Relaxed structures: PtNiGe

Films of PtNiGe with (100) faces were cut to different thicknesses. Each has the bulk's composition, and bare surfaces. The in-plane lattice was held at the bulk's, and all atoms relaxed.

The (100) surface of PtNiGe (I-4m2), 3.9 Å film, relaxed in PBE (GPAW):
6
Lattice="3.8687 0 0 0 6.2064 0 0 0 14.9344" pbc="T T F"
Ge 1.934 3.046 6.416
Pt 0 4.528 6.579
Ni 0 1.735 6.682
Ni 1.934 4.838 8.252
Pt 1.934 1.425 8.355
Ge 0 6.149 8.519

The (100) surface of PtNiGe (I-4m2), 5.8 Å film, relaxed in PBE (GPAW):
9
Lattice="3.8687 0 0 0 6.2064 0 0 0 16.8687" pbc="T T F"
Ge 1.934 3.05 6.37
Ni 0 1.768 6.712
Pt 0 4.49 6.653
Pt 1.934 1.548 8.434
Ni 1.934 4.664 8.434
Ge 0 6.203 8.434
Ni 0 1.768 10.157
Pt 0 4.49 10.216
Ge 1.934 3.05 10.499

The (100) surface of PtNiGe (I-4m2), 7.7 Å film, relaxed in PBE (GPAW):
12
Lattice="3.8687 0 0 0 6.2064 0 0 0 18.8031" pbc="T T F"
Ge 1.934 3.031 6.335
Pt 0 4.469 6.638
Ni 0 1.771 6.699
Ge 0 0.016 8.35
Pt 1.934 1.585 8.48
Ni 1.934 4.644 8.461
Ni 0 1.541 10.342
Pt 0 4.688 10.323
Ge 1.934 3.119 10.454
Ni 1.934 4.874 12.104
Pt 1.934 1.366 12.165
Ge 0 6.134 12.468

The (100) surface of PtNiGe (I-4m2), 9.7 Å film, relaxed in PBE (GPAW):
15
Lattice="3.8687 0 0 0 6.2064 0 0 0 20.7375" pbc="T T F"
Ge 1.934 3.016 6.313
Pt 0 4.448 6.642
Ni 0 1.755 6.685
Ge 0 0.008 8.342
Ni 1.934 4.663 8.444
Pt 1.934 1.571 8.461
Ni 0 1.528 10.369
Ge 1.934 3.151 10.369
Pt 0 4.741 10.369
Pt 1.934 1.571 12.276
Ni 1.934 4.663 12.293
Ge 0 0.008 12.395
Ni 0 1.755 14.052
Pt 0 4.448 14.095
Ge 1.934 3.016 14.424
